Monoclinic Mo2Re2S5Se3 from first principles

The starting structure is that of MoS2 (P6_3/mmc), with 1/2 of the Mo replaced by Re and 3/8 of the S replaced by Se in one ordered arrangement.

PBE+D3(BJ): plane-wave DFT, gave the structure

Computing times, on virtual CPUs of a shared Intel Xeon (Granite Rapids) server
Method | k-points | One run
PBE+D3(BJ) | 11×7×11 | 3.6 min on 6 CPUs
One run is the wall time to compute the 12-atom cell from scratch, at fixed geometry with those k-points, plus any analysis of its bands, orbitals and charges, which differs between methods.

The density of states is a broadened average over interpolated bands, and can be 20% or more from the value at the Fermi level itself. The formation energy's elemental references include the S8 molecule.

The crystal is monoclinic (Cm). Its primitive cell in extended XYZ format, in Å:
12
Lattice="0 -3.1558 0 -5.4978 0 0.0009 -2.6397 1.5779 -12.3783" pbc="T T T"
S -6.404 -1.578 -4.747
S -1.758 0 -7.625
S -0.913 -1.578 -1.486
S -4.513 -1.578 -7.716
S -4.51 -1.578 -10.735
Se -7.265 0 -11.032
Se -3.597 0 -4.787
Se -3.588 0 -1.449
Mo -6.432 -1.578 -9.223
Mo -4.662 -1.578 -3.114
Re -1.681 0 -3.125
Re -3.503 0 -9.226

Formation energy (eV/atom): PBE+D3(BJ) gives −0.599
Volume per atom (Å³): PBE+D3(BJ) gives 17.90
Density of states within 0.4 eV of E_F (states/eV per atom): PBE+D3(BJ) gives 0.43

It has no band gap in PBE+D3(BJ), and the states at the Fermi level are mainly Re d and Mo d.